Relaxed structures: Sr2SI2

In Sr2SI2, a fraction x of the S atoms was replaced by Se. Every composition used one cell of 10 atoms with 2 of these sites, and the atoms and the lattice relaxed.

Sr2SI2 (C2/m), relaxed in r2SCAN+D3(BJ) (VASP):
{"group": "C2/m", "cell": {"a": 7.737, "b": 4.468, "c": 10.726, "beta": 90.02}, "sites": [["I", "4i", 0.1669, 0.5, 0.3383], ["S", "2a", 0, 0, 0], ["Sr", "4i", 0.1665, 0.5, 0.8437]]}

Sr2SI2 (C2/m), relaxed in rev-vdW-DF2 (VASP):
{"group": "C2/m", "cell": {"a": 7.714, "b": 4.455, "c": 10.684, "beta": 90.01}, "sites": [["I", "4i", 0.1667, 0.5, 0.6596], ["S", "2a", 0, 0, 0], ["Sr", "4i", 0.1667, 0.5, 0.1567]]}

Sr2SI2 (C2/m), relaxed in vdW-DF-C09 (SIESTA):
{"group": "C2/m", "cell": {"a": 7.645, "b": 4.415, "c": 10.555, "beta": 90.0}, "sites": [["I", "4i", 0.1666, 0.5, 0.6553], ["S", "2a", 0, 0, 0], ["Sr", "4i", 0.1667, 0.5, 0.1584]]}

Sr4SeSI4 (C2/m), relaxed in rev-vdW-DF2 (VASP):
{"group": "C2/m", "cell": {"a": 22.795, "b": 4.503, "c": 7.802, "beta": 109.99}, "sites": [["I", "4i", 0.1693, 0.5, 0.3369], ["I", "4i", 0.1719, 0, 0.837], ["S", "2d", 0, 0.5, 0.5], ["Se", "2a", 0, 0, 0], ["Sr", "4i", 0.0793, 0, 0.4173], ["Sr", "4i", 0.0811, 0.5, 0.9095]]}

Sr4SeSI4 (C2/m), relaxed in vdW-DF-C09 (SIESTA):
{"group": "C2/m", "cell": {"a": 22.524, "b": 4.46, "c": 7.727, "beta": 110.05}, "sites": [["I", "4i", 0.1716, 0.5, 0.3395], ["I", "4i", 0.1741, 0, 0.8393], ["S", "2d", 0, 0.5, 0.5], ["Se", "2a", 0, 0, 0], ["Sr", "4i", 0.0801, 0, 0.418], ["Sr", "4i", 0.082, 0.5, 0.9106]]}

Sr2SeI2 (C2/m), relaxed in r2SCAN+D3(BJ) (VASP):
{"group": "C2/m", "cell": {"a": 7.904, "b": 4.564, "c": 10.773, "beta": 90.01}, "sites": [["I", "4i", 0.1668, 0.5, 0.3401], ["Se", "2a", 0, 0, 0], ["Sr", "4i", 0.1666, 0.5, 0.8365]]}

Sr2SeI2 (C2/m), relaxed in rev-vdW-DF2 (VASP):
{"group": "C2/m", "cell": {"a": 7.886, "b": 4.554, "c": 10.733, "beta": 90.0}, "sites": [["I", "4i", 0.1667, 0.5, 0.6578], ["Se", "2a", 0, 0, 0], ["Sr", "4i", 0.1667, 0.5, 0.1642]]}
